Crystal record: Nb2Ru (I4/mmm)

This crystal was modelled from Ta2Ru (I4/mmm) by replacing Ta by Nb.

How was it computed?
The geometry is from r2SCAN (our DFT code, 500 eV cutoff) under symmetry constraints. Values from the hybrid HSE06 (our DFT code) follow a separate relaxation.

Computing times, on virtual CPUs of a shared AMD EPYC server
Method | k-points | One run
r2SCAN (our DFT code) | 13×13×13 | 38 s on 1 CPU
MS2 (GPAW) | 13×13×13 | not given
HSEsol (our DFT code) | 11×11×11 | 29 s on 6 CPUs
HSE06 (our DFT code) | 11×11×11 | 32 s on 6 CPUs
RPA@r2SCAN (VASP) | n/a | not given
PBEsol+DMFT (w2dynamics) | 18×18×18 | not given
One run is the wall time to compute the 3-atom cell from scratch, at fixed geometry with those k-points, plus any analysis of its bands, orbitals and charges, which differs between methods. The RPA's time for a cell covers about twenty starts of its program, on the primitive cell and several k-meshes, which count as one run. DMFT's k-points and times are for primitive cells, which can have fewer atoms, and one run covers its bands and all the iterations of its loop.

The plasma energy is the unscreened one, from the bands' slopes on the Fermi surface, which was sampled on a fine grid of its own, and not on the k-mesh. It is not the plasmon's energy, which is shifted by transitions between bands. Among metals that have been measured, Drude fits to optical data mostly come within 10% of such values for simple and noble metals. They are up to about 40% lower for transition metals and their compounds, and lower still for strongly correlated ones. The mean over directions is a root mean square. The resistivity is only the part that phonons cause in a perfect, ordered crystal, by the Boltzmann equation with harmonic phonons and no thermal expansion. In tests, half of 74 compounds measured 1.1 to 2 times r2SCAN's value, or 1.2 to 2.1 times PBEsol's, in part from their defects. A quarter measured more, carbides often several times as much, and a few about a third less than was computed. The mean over directions is the inverse of the mean conductivity, and is near a polycrystal's value. HSE06 tends to make a metal's bands too wide and its moments too large, so a GGA is often nearer to measurement.

Where are the atoms?
The crystal is tetragonal (I4/mmm). Its primitive cell in fractional coordinates:
a, b, c = 3.202, 3.202, 5.343 Å; α, β, γ = 107.44°, 72.56°, 90°
Ru 0 0 0
Nb 0.3368 0.6632 0.3264
Nb 0.6632 0.3368 0.6736

What does the calculation predict?
Property | r2SCAN | HSE06
Formation energy (eV/atom) | −0.227 | −0.315
Volume per atom (Å³) | 16.54 | 16.31
Resistivity from phonons at 300 K (mean over directions), in μΩ cm | 30.2 | n/a
Drude plasma energy (mean over directions), in eV | 5.60 | n/a

It has no band gap in r2SCAN, and the states at the Fermi level are mainly Nb d and Ru d. It has none in HSEsol or HSE06 either. Dynamical mean-field theory (PBEsol+DMFT in w2dynamics; U = 3 eV and J = 0.48 eV on Nb d; U = 4.7 eV and J = 0.62 eV on Ru d) describes the paramagnet at 600 K. Such results depend on U and J. The paramagnet is a Fermi liquid. It has a mass enhancement of 1.2 and no large unscreened d moment.

What is known of its stability?
At 0 K, r2SCAN finds no imaginary vibration in a supercell of 192 atoms. The RPA's numerical error is about 5 meV per atom in a crystal with a clear gap and 15 in one without, or at times three times that, so it doesn't resolve smaller differences. In RPA@r2SCAN (VASP), at the r2SCAN geometry, this crystal's formation energy from the elements is −0.212 eV/atom.